Crystal record: EuPdRuGe2 (I-4m2)

This crystal was modelled from CaPdRuGe2 (I-4m2) by replacing Ca by Eu.

Method
PBEsol: plane-wave DFT (VASP), gave the structure
PBEsol+SOC: plane-wave DFT (VASP), at the PBEsol geometry
MACE-MPA-0: machine-learned potential, relaxed for itself

Computing times, on virtual CPUs of a shared Intel Xeon server
Method | k-points | One run
PBEsol (VASP) | 9×9×9 | 2.4 min on 8 CPUs
PBEsol+SOC (VASP) | 9×9×9 | 11 min on 12 CPUs
r2SCAN (VASP) | 9×9×9 | 6.8 min on 6 CPUs
MACE-MPA-0 | n/a | under 1 s on 1 CPU
One run is the wall time to compute the 5-atom cell from scratch, at fixed geometry with those k-points, plus any analysis of its bands, orbitals and charges, which differs between methods.

PBEsol: Without U the 4f levels lie too near the Fermi level. PBEsol+SOC: Without U the 4f levels lie too near the Fermi level; the spins' axis needn't be the easy one; such a functional's orbital moments tend to be too small, by 30 to 50% in metallic Fe and Co and several times over in CoO; the orbital moments and any gap depend on which of an open shell's states the run finds, which needn't be the lowest. Bulk EuPdRuGe2 was computed with parallel spins. At its relaxed geometry under PBEsol, one antiparallel start ends within 15 meV per magnetic atom, so the true order is left open.

Structure
{"space_group": "I-4m2 (No. 119)", "abc_angstrom": [4.136, 4.136, 10.548], "angles": [90, 90, 90], "sites": [["Eu", "2a", 0, 0, 0], ["Ge", "4e", 0, 0, 0.3759], ["Ru", "2d", 0.5, 0, 0.25], ["Pd", "2c", 0, 0.5, 0.25]]}

Stability
At 0 K, MACE-MPA-0 finds no imaginary vibration in a supercell of 40 atoms.

Properties
Method | Formation energy (eV/atom) | Spin moment per atom (μB) | Volume per atom (Å³) | Bulk modulus (GPa)
PBEsol | −0.703 | 1.38 | 18.04 | n/a
PBEsol+SOC | n/a | 1.37 | n/a | n/a
MACE-MPA-0 | −0.662 | n/a | 19.14 | 88

It has no band gap in PBEsol, and the states at the Fermi level are mainly Eu f. OFR2 in the program VASP has no result, as it failed a test of convergence.